Relaxed structures: Ni2AlAs

Films of Ni2AlAs with (010) faces were cut to different thicknesses. Each has the bulk's composition, and bare surfaces. Indices refer to the conventional cell of the ordered crystal (Pmc21). The in-plane lattice was held at the bulk's, and all atoms relaxed.

Ni2AlAs (Pmc21), relaxed in PBE (Quantum ESPRESSO):
{"group": "Pmc2_1", "cell": {"a": 3.598, "b": 5.691, "c": 5.321}, "sites": [["Al", "2b", 0.5, 0.1451, 0.817], ["As", "2a", 0, 0.3324, 0.1798], ["Ni", "2a", 0, 0.0672, 0.513], ["Ni", "2b", 0.5, 0.4377, 0.4901]]}

The (010) surface of Ni2AlAs (Pmc21), 5.7 Å film, relaxed in PBE (Quantum ESPRESSO):
8
Lattice="5.322 0 0 0 3.5986 0 0 0 17.9739" pbc="T T F"
As 3.766 0 6.616
Ni 4.612 1.799 7.737
Al 1.792 1.799 7.806
Ni 0.474 0 9.013
Ni 3.135 0 8.961
Ni 1.951 1.799 10.237
Al 4.453 1.799 10.167
As 1.105 0 11.358

The (010) surface of Ni2AlAs (Pmc21), 11.4 Å film, relaxed in PBE (Quantum ESPRESSO):
16
Lattice="5.322 0 0 0 3.5986 0 0 0 23.653" pbc="T T F"
As 3.362 0 6.53
Ni 4.325 1.799 7.525
Al 1.709 1.799 7.836
Ni 0.283 0 8.604
Ni 2.939 0 9.073
Al 4.551 1.799 9.876
As 1.291 0 10.783
Ni 2.829 1.799 11.504
Ni 0.168 1.799 12.149
As 3.952 0 12.87
Al 1.89 1.799 13.777
Ni 0.278 0 14.58
Ni 2.944 0 15.049
Al 4.37 1.799 15.817
Ni 1.664 1.799 16.128
As 0.701 0 17.123

The (010) surface of Ni2AlAs (Pmc21), 17.0 Å film, relaxed in PBE (Quantum ESPRESSO):
24
Lattice="5.322 0 0 0 3.5986 0 0 0 29.332" pbc="T T F"
As 3.255 0 6.541
Ni 4.23 1.799 7.53
Al 1.625 1.799 7.843
Ni 0.195 0 8.594
Ni 2.855 0 9.093
Al 4.475 1.799 9.879
As 1.191 0 10.776
Ni 2.735 1.799 11.485
Ni 0.134 1.799 12.162
As 3.804 0 12.772
Al 1.862 1.799 13.849
Ni 0.248 0 14.282
Ni 2.909 0 15.05
Al 4.523 1.799 15.483
As 1.143 0 16.56
Ni 2.795 1.799 17.17
Ni 0.074 1.799 17.847
As 3.852 0 18.556
Al 1.814 1.799 19.453
Ni 0.194 0 20.239
Ni 2.856 0 20.738
Al 4.286 1.799 21.489
Ni 1.569 1.799 21.802
As 0.594 0 22.791
